Relaxed structures: TiTa2S2Se4

In TiTa2S2Se4, every Ta atom was replaced by Nb, Mo or W. Each began in the structure of TiTa2S2Se4, and the atoms and the lattice relaxed within its symmetry.

TiTa2S2Se4 (P3m1), unstable to distortion according to a learned potential, relaxed in vdW-DF3-opt1 (Quantum ESPRESSO):
{"group": "P3m1", "cell": {"a": 3.396, "c": 19.219}, "sites": [["S", "1b", "1/3", "2/3", 0.0785], ["S", "1b", "1/3", "2/3", 0.9245], ["Se", "1a", 0, 0, 0.5945], ["Se", "1a", 0, 0, 0.7704], ["Se", "1b", "1/3", "2/3", 0.2571], ["Se", "1b", "1/3", "2/3", 0.4329], ["Ta", "1a", 0, 0, 0.3447], ["Ta", "1b", "1/3", "2/3", 0.6828], ["Ti", "1a", 0, 0, 0.0019]]}

TiTa2S2Se4 (P3m1), unstable to distortion according to a learned potential, relaxed in LDA (SIESTA):
{"group": "P3m1", "cell": {"a": 3.364, "c": 18.454}, "sites": [["S", "1b", "1/3", "2/3", 0.0813], ["S", "1b", "1/3", "2/3", 0.9221], ["Se", "1a", 0, 0, 0.5913], ["Se", "1a", 0, 0, 0.7741], ["Se", "1b", "1/3", "2/3", 0.2533], ["Se", "1b", "1/3", "2/3", 0.436], ["Ta", "1a", 0, 0, 0.344], ["Ta", "1b", "1/3", "2/3", 0.6829], ["Ti", "1a", 0, 0, 0.0024]]}

TiNb2S2Se4 (P3m1), unstable to distortion according to a learned potential, relaxed in r2SCAN+D3(BJ) (VASP) (doubtful: two programs disagree under rev-vdW-DF2):
{"group": "P3m1", "cell": {"a": 3.417, "c": 19.304}, "sites": [["Nb", "1a", 0, 0, 0.3458], ["Nb", "1b", "1/3", "2/3", 0.682], ["S", "1b", "1/3", "2/3", 0.0776], ["S", "1b", "1/3", "2/3", 0.9249], ["Se", "1a", 0, 0, 0.5949], ["Se", "1a", 0, 0, 0.7686], ["Se", "1b", "1/3", "2/3", 0.2592], ["Se", "1b", "1/3", "2/3", 0.4328], ["Ti", "1a", 0, 0, 0.0015]]}

TiNb2S2Se4 (P3m1), unstable to distortion according to a learned potential, relaxed in rev-vdW-DF2 (VASP) (doubtful: two programs disagree under rev-vdW-DF2):
{"group": "P3m1", "cell": {"a": 3.412, "c": 19.105}, "sites": [["Nb", "1a", 0, 0, 0.3442], ["Nb", "1b", "1/3", "2/3", 0.6825], ["S", "1b", "1/3", "2/3", 0.0797], ["S", "1b", "1/3", "2/3", 0.9247], ["Se", "1a", 0, 0, 0.5934], ["Se", "1a", 0, 0, 0.771], ["Se", "1b", "1/3", "2/3", 0.2558], ["Se", "1b", "1/3", "2/3", 0.4334], ["Ti", "1a", 0, 0, 0.0027]]}

TiNb2S2Se4 (P3m1), unstable to distortion according to a learned potential, relaxed in vdW-DF3-opt1 (Quantum ESPRESSO):
{"group": "P3m1", "cell": {"a": 3.399, "c": 18.987}, "sites": [["Nb", "1a", 0, 0, 0.3437], ["Nb", "1b", "1/3", "2/3", 0.6827], ["S", "1b", "1/3", "2/3", 0.08], ["S", "1b", "1/3", "2/3", 0.9246], ["Se", "1a", 0, 0, 0.5934], ["Se", "1a", 0, 0, 0.7716], ["Se", "1b", "1/3", "2/3", 0.2552], ["Se", "1b", "1/3", "2/3", 0.4332], ["Ti", "1a", 0, 0, 0.0029]]}

TiMo2S2Se4 (P3m1), unstable to distortion according to a learned potential, relaxed in vdW-DF3-opt1 (Quantum ESPRESSO):
{"group": "P3m1", "cell": {"a": 3.296, "c": 19.337}, "sites": [["Mo", "1a", 0, 0, 0.3482], ["Mo", "1b", "1/3", "2/3", 0.6805], ["S", "1b", "1/3", "2/3", 0.0782], ["S", "1b", "1/3", "2/3", 0.9223], ["Se", "1a", 0, 0, 0.5945], ["Se", "1a", 0, 0, 0.7668], ["Se", "1b", "1/3", "2/3", 0.2619], ["Se", "1b", "1/3", "2/3", 0.4342], ["Ti", "1a", 0, 0, 0.0006]]}

TiW2S2Se4 (P3m1), unstable to distortion according to a learned potential, relaxed in rev-vdW-DF2 (VASP):
{"group": "P3m1", "cell": {"a": 3.309, "c": 19.494}, "sites": [["S", "1b", "1/3", "2/3", 0.078], ["S", "1b", "1/3", "2/3", 0.923], ["Se", "1a", 0, 0, 0.5946], ["Se", "1a", 0, 0, 0.7673], ["Se", "1b", "1/3", "2/3", 0.2612], ["Se", "1b", "1/3", "2/3", 0.4339], ["Ti", "1a", 0, 0, 0.0008], ["W", "1a", 0, 0, 0.3476], ["W", "1b", "1/3", "2/3", 0.6808]]}

TiW2S2Se4 (P3m1), unstable to distortion according to a learned potential, relaxed in vdW-DF3-opt1 (Quantum ESPRESSO):
{"group": "P3m1", "cell": {"a": 3.297, "c": 19.426}, "sites": [["S", "1b", "1/3", "2/3", 0.0779], ["S", "1b", "1/3", "2/3", 0.9227], ["Se", "1a", 0, 0, 0.5948], ["Se", "1a", 0, 0, 0.7675], ["Se", "1b", "1/3", "2/3", 0.2612], ["Se", "1b", "1/3", "2/3", 0.4339], ["Ti", "1a", 0, 0, 0.0006], ["W", "1a", 0, 0, 0.3476], ["W", "1b", "1/3", "2/3", 0.681]]}

TiW2S2Se4 (P3m1), unstable to distortion according to a learned potential, relaxed in LDA (SIESTA):
{"group": "P3m1", "cell": {"a": 3.269, "c": 18.859}, "sites": [["S", "1b", "1/3", "2/3", 0.0791], ["S", "1b", "1/3", "2/3", 0.9198], ["Se", "1a", 0, 0, 0.5924], ["Se", "1a", 0, 0, 0.7713], ["Se", "1b", "1/3", "2/3", 0.2581], ["Se", "1b", "1/3", "2/3", 0.4371], ["Ti", "1a", 0, 0, 0.0001], ["W", "1a", 0, 0, 0.3476], ["W", "1b", "1/3", "2/3", 0.6818]]}
